Relaxed structures: IrFeBi2O8

In IrFeBi2O8, every Ir atom was replaced by Co or Rh. Each began in the structure of IrFeBi2O8, and the atoms and the lattice relaxed within its symmetry.

IrFeBi2O8 (Cmmm), spin-polarized, relaxed in PBEsol (VASP) (doubtful):
{"group": "Cmmm", "cell": {"a": 6.711, "b": 6.864, "c": 6.622}, "sites": [["Bi", "4k", 0, 0, 0.246], ["Fe", "2b", 0, 0.5, 0], ["Ir", "2c", 0, 0.5, 0.5], ["O", "4g", 0.229, 0, 0], ["O", "4h", 0.2153, 0, 0.5], ["O", "8n", 0, 0.3281, 0.2549]]}

CoFeBi2O8 (Cmmm), spin-polarized, relaxed in PBEsol (VASP):
{"group": "Cmmm", "cell": {"a": 6.525, "b": 6.587, "c": 6.513}, "sites": [["Bi", "4k", 0, 0, 0.2496], ["Co", "2c", 0, 0.5, 0.5], ["Fe", "2b", 0, 0.5, 0], ["O", "4g", 0.2181, 0, 0], ["O", "4h", 0.2234, 0, 0.5], ["O", "8n", 0, 0.3284, 0.2413]]}

RhFeBi2O8 (Cmmm), spin-polarized, relaxed in PBEsol (VASP) (doubtful):
{"group": "Cmmm", "cell": {"a": 6.697, "b": 6.722, "c": 6.475}, "sites": [["Bi", "4k", 0, 0, 0.2466], ["Fe", "2b", 0, 0.5, 0], ["O", "4g", 0.2234, 0, 0], ["O", "4h", 0.2103, 0, 0.5], ["O", "8n", 0, 0.3285, 0.2409], ["Rh", "2c", 0, 0.5, 0.5]]}
